Relaxed structures: HfV2WO10

One point defect at a time was put into HfV2WO10: O vacancy (next to 1 V); V vacancy; O interstitial. The perfect cell has 28 atoms. Its lattice was held, and the atoms relaxed.

A neutral O vacancy (next to 1 V) in HfV2WO10 (P4), 28-atom cell, spin-polarized, relaxed in r2SCAN:
27
Lattice="0 6.8465 4.0117 -6.8465 0 4.0117 6.8465 0 4.0117" pbc="T T T"
Hf 0.034 0.001 0.956
V 3.308 0 1.989
V -0.053 3.368 2.023
O 1.462 3.245 2.904
O -1.578 3.287 2.883
O 0.531 0.002 3.091
O -4.709 0.01 4.827
O -3.473 3.393 4.892
O 3.375 3.455 4.892
Hf -0.132 0 4.963
O -0.025 4.758 4.962
O -0.025 2.074 5.127
O -1.93 6.838 5.565
V -0.054 3.481 6.034
O 3.166 1.601 6.824
O -3.696 5.247 6.823
O -3.308 1.531 6.897
O -1.58 3.577 6.893
O 1.462 3.592 6.917
O 3.53 5.319 6.898
V -2.91 6.842 6.944
O -0.005 0.001 6.989
W -3.496 3.398 7.162
W 3.35 3.448 7.162
O -2.138 6.84 8.673
O -0.04 2.091 8.974
O -0.013 4.774 9.138

A neutral O vacancy (next to 1 V) in HfV2WO10 (P4), 28-atom cell, spin-polarized, relaxed in PBEsol:
27
Lattice="0 6.8514 3.9989 -6.8514 0 3.9989 6.8514 0 3.9989" pbc="T T T"
Hf -0.001 0 0.944
O -2.016 0.009 1.371
V -0.047 3.382 2.007
V -2.796 0.006 2.857
O -1.578 3.317 2.86
O 1.48 3.281 2.879
O -2.144 0.007 4.669
O -3.471 3.443 4.893
O 3.379 3.41 4.894
O -0.055 4.761 4.946
Hf -0.154 0.001 4.962
O 0.007 2.065 5.085
V -0.047 3.469 6.007
V 3.407 6.851 5.987
O -3.324 1.5 6.868
O 3.212 1.565 6.895
O -1.576 3.519 6.86
O 1.48 3.585 6.877
O -3.622 5.288 6.896
O 3.539 5.351 6.868
O 0.039 0 6.961
O 0.276 6.85 7.044
W -3.492 3.42 7.132
W 3.358 3.434 7.131
O -0.04 2.09 8.944
O -4.762 6.843 8.995
O -0.006 4.787 9.083

A neutral V vacancy in HfV2WO10 (P4), 28-atom cell, spin-polarized, relaxed in r2SCAN:
27
Lattice="0 6.8465 4.0117 -6.8465 0 4.0117 6.8465 0 4.0117" pbc="T T T"
V -3.423 0 2.009
O 0.741 0.021 2.794
O -3.21 1.414 2.914
O -0.685 0.045 2.991
O 3.435 3.231 4.755
O -3.435 3.615 4.755
Hf 0.275 0.041 4.887
O 2.171 0.319 4.903
Hf -0.275 6.806 4.887
O -0.215 2.035 4.975
O 0.215 4.811 4.975
V 0 3.423 5.92
O -3.293 1.648 6.579
O 3.293 5.198 6.579
O 1.485 3.192 6.79
O -5.387 3.37 6.77
O 5.387 3.476 6.77
O -1.485 3.655 6.79
O -3.637 5.433 6.926
W -3.415 3.296 6.999
W 3.415 3.55 6.999
O -0.062 1.999 8.935
O 0.062 4.847 8.935
O 4.675 6.527 8.915
V 0 3.423 9.875
O -0.741 6.825 10.817
O 0.685 6.802 11.014

A neutral V vacancy in HfV2WO10 (P4), 28-atom cell, spin-polarized, relaxed in PBEsol:
27
Lattice="0 6.8514 3.9989 -6.8514 0 3.9989 6.8514 0 3.9989" pbc="T T T"
O 0.729 0.018 2.792
O -3.245 1.427 2.884
O -0.706 0.043 2.98
O 3.429 3.252 4.758
O -3.429 3.599 4.758
Hf 0.264 0.034 4.872
O 2.171 0.275 4.861
Hf -0.264 6.817 4.872
O -0.189 2.037 4.964
O 0.189 4.814 4.964
V 0 3.426 5.912
V 3.426 0 5.978
O -3.331 1.655 6.56
O 3.331 5.196 6.56
O 1.493 3.223 6.778
O -5.385 3.406 6.755
O 5.385 3.445 6.755
O -1.493 3.628 6.778
O -3.606 5.424 6.882
W -3.423 3.319 6.977
W 3.423 3.532 6.977
O -0.032 2.004 8.909
O 0.032 4.847 8.909
O 4.68 6.576 8.86
V 0 3.426 9.851
O -0.729 6.834 10.79
O 0.706 6.808 10.977

A neutral O interstitial in HfV2WO10 (P4), 28-atom cell, relaxed in r2SCAN:
29
Lattice="0 6.8465 4.0117 -6.8465 0 4.0117 6.8465 0 4.0117" pbc="T T T"
V 0.049 3.274 2.075
O -1.487 3.14 2.937
O 1.585 3.141 2.936
O -3.373 3.373 4.934
O 3.472 3.375 4.934
O 0.049 4.697 4.955
Hf 0.05 6.797 5.087
O 0.05 2.036 5.258
O -2.062 6.798 5.324
O 2.162 6.798 5.324
V 0.049 3.474 6.088
V -3.524 6.797 6.064
O -3.13 1.519 6.915
O 3.228 1.519 6.912
O -1.487 3.607 6.949
O 1.585 3.608 6.95
O -3.618 5.229 6.913
O 3.717 5.229 6.913
O 0.049 6.797 7.076
W -3.374 3.374 7.204
W 3.472 3.374 7.204
O 2.191 6.797 8.85
O -2.092 6.801 8.851
O 0.049 2.051 8.966
Hf 0.05 6.797 9.022
O 0.048 4.712 9.269
V -3.223 6.798 10.076
O -0.688 6.796 11.107
O 0.788 6.796 11.107

A neutral O interstitial in HfV2WO10 (P4), 28-atom cell, relaxed in PBEsol:
29
Lattice="0 6.8514 3.9989 -6.8514 0 3.9989 6.8514 0 3.9989" pbc="T T T"
V 0.049 3.278 2.068
O -1.488 3.155 2.926
O 1.587 3.155 2.926
O -3.376 3.376 4.927
O 3.474 3.377 4.927
O 0.049 4.704 4.94
Hf 0.049 6.802 5.075
O 0.049 2.033 5.238
O -2.058 6.803 5.3
O 2.157 6.803 5.3
V -3.521 6.803 6.044
V 0.049 3.474 6.069
O -3.143 1.517 6.891
O 3.242 1.518 6.89
O -1.488 3.599 6.926
O 1.587 3.599 6.926
O -3.61 5.236 6.89
O 3.709 5.236 6.89
O 0.049 6.801 7.056
W -3.377 3.377 7.172
W 3.475 3.377 7.172
O -2.088 6.804 8.825
O 2.187 6.803 8.824
O 0.049 2.048 8.938
Hf 0.049 6.802 8.999
O 0.049 4.719 9.235
V -3.231 6.803 10.044
O -0.684 6.8 11.074
O 0.783 6.8 11.074
